Eu2IrPt3 (R-3m)

Eu2IrPt3 was derived from EuPt2 (Fd-3m) by replacing 25% of the Pt by Ir in an ordered pattern.

Method
PBEsol: plane-wave DFT (VASP), gave the structure
MACE-MPA-0: machine-learned potential, relaxed for itself
r2SCAN: meta-GGA DFT (VASP), relaxed for itself

Computing times, on virtual CPUs of a shared Intel Xeon server
Method | k-points | One run
PBEsol (VASP) | 8×8×8 | 3.4 min on 8 CPUs
r2SCAN (VASP) | 8×8×8 | 14 min on 16 CPUs
mBEEF (VASP) | 8×8×8 | 39 min on 4 CPUs
MACE-MPA-0 | n/a | under 1 s on 1 CPU
One run is the wall time to compute the 6-atom cell from scratch, at fixed geometry with those k-points, plus any analysis of its bands, orbitals and charges, which differs between methods.

PBEsol: Without U the 4f levels lie too near the Fermi level. r2SCAN: Without U the 4f levels lie too near the Fermi level. Bulk Eu2IrPt3 was computed with parallel spins. At its relaxed geometry under PBEsol, one antiparallel start ends about 35 meV per magnetic atom higher, and no other order was tried.

Structure
The crystal is trigonal (R-3m). Its primitive cell in POSCAR format:
Eu2IrPt3
1.0
0.0103 3.8188 3.8188
3.8188 0.0103 3.8188
3.8188 3.8188 0.0103
Eu Ir Pt
2 1 3
Direct
0.7513 0.7513 0.7513
0.4987 0.4987 0.4987
0.125 0.125 0.125
0.625 0.125 0.125
0.125 0.125 0.625
0.125 0.625 0.125

Stability
At 0 K, MACE-MPA-0 finds no imaginary vibration in a supercell of 48 atoms. Its PBEsol energy of mixing from EuPt2 and EuIr2 in the Fd-3m structure is +11 meV/atom.

Properties
Property | Method and value
Formation energy (eV/atom) | PBEsol gives −0.883, MACE-MPA-0 gives −0.836, r2SCAN gives −0.962
Spin moment per atom (μB) | PBEsol gives 2.28, r2SCAN gives 2.30
Volume per atom (Å³) | PBEsol gives 18.49, MACE-MPA-0 gives 19.42, r2SCAN gives 19.06
Bulk modulus (GPa) | MACE-MPA-0 gives 136

It has no band gap in PBEsol, and the states at the Fermi level are mainly Eu f. r2SCAN-L in the program VASP has no result, as it failed a test of convergence.